Crystal record: CrMoMn2Rh12 (I4/mmm)

CrMoMn2Rh12 was derived from CrMnRh6 (P4/mmm) by replacing 50% of the Cr by W in an ordered pattern, then replacing W by Mo.

How was it computed?
The geometry is from r2SCAN (VASP, 500 eV cutoff) under symmetry constraints. Values from PBEsol (VASP) and the machine-learned potential PET-OMat-S follow a separate relaxation.

Computing times, on virtual CPUs of a shared Intel Xeon server
Method | k-points | One run
r2SCAN (VASP) | 6×6×6 | not given
r2SCAN (GPAW) | 6×6×6 | 19 min on 8 CPUs
PBEsol (VASP) | 6×6×6 | not given
v2-sregTM (VASP) | 6×6×6 | not given
PET-OMat-S | n/a | under 1 s on 1 CPU
PBEsol+DMFT (w2dynamics) | 6×6×6 | not given
One run is the wall time to compute the 16-atom cell from scratch, at fixed geometry with those k-points, plus any analysis of its bands, orbitals and charges, which differs between methods. DMFT's k-points and times are for primitive cells, which can have fewer atoms, and one run covers its bands and all the iterations of its loop.

r2SCAN tends to overstate a metal's moments. The formation energy's elemental references include antiferromagnetic fcc Mn. The density of states is a broadened average over interpolated bands, and can be 20% or more from the value at the Fermi level itself. The spins were started parallel, and another order may lie lower.

What does the calculation predict?
Property | Method and value
Formation energy (eV/atom) | r2SCAN gives −0.225, PBEsol gives −0.159, PET-OMat-S gives −0.167
Spin moment per atom (μB) | r2SCAN gives 0.55, PBEsol gives 0.42
Volume per atom (Å³) | r2SCAN gives 13.82, PBEsol gives 13.33, PET-OMat-S gives 13.86
Bulk modulus (GPa) | PET-OMat-S gives 221
Density of states within 0.4 eV of E_F (states/eV per atom) | r2SCAN gives 0.97, PBEsol gives 0.94

It has no band gap in r2SCAN, and the states at the Fermi level are mainly Rh d. Dynamical mean-field theory (PBEsol+DMFT in w2dynamics; U = 4.5 eV and J = 0.7 eV on Cr d; U = 6 eV and J = 0.76 eV on Mn d; U = 3.2 eV and J = 0.53 eV on Mo d; U = 4.5 eV and J = 0.67 eV on Rh d) describes the paramagnet at 600 K. Such results depend on U and J. The paramagnet is a metal whose carriers scatter off the localised d electrons of Mn, so no mass enhancement is given. It has unscreened d moments of up to 3.7 μB.

What is known of its stability?
At 0 K, PET-OMat-S finds no imaginary vibration at the zone centre.

Where are the atoms?
data_CrMoMn2Rh12
_symmetry_space_group_name_H-M 'I4/mmm'
_symmetry_Int_Tables_number 139
_cell_length_a 7.624
_cell_length_b 7.624
_cell_length_c 7.607
_cell_angle_alpha 90
_cell_angle_beta 90
_cell_angle_gamma 90
loop_
_atom_site_label
_atom_site_fract_x
_atom_site_fract_y
_atom_site_fract_z
Mo1 0 0 0
Cr1 0 0 0.5
Mn1 0 0.5 0
Rh1 0.2493 0.2493 0
Rh2 0 0.2472 0.2512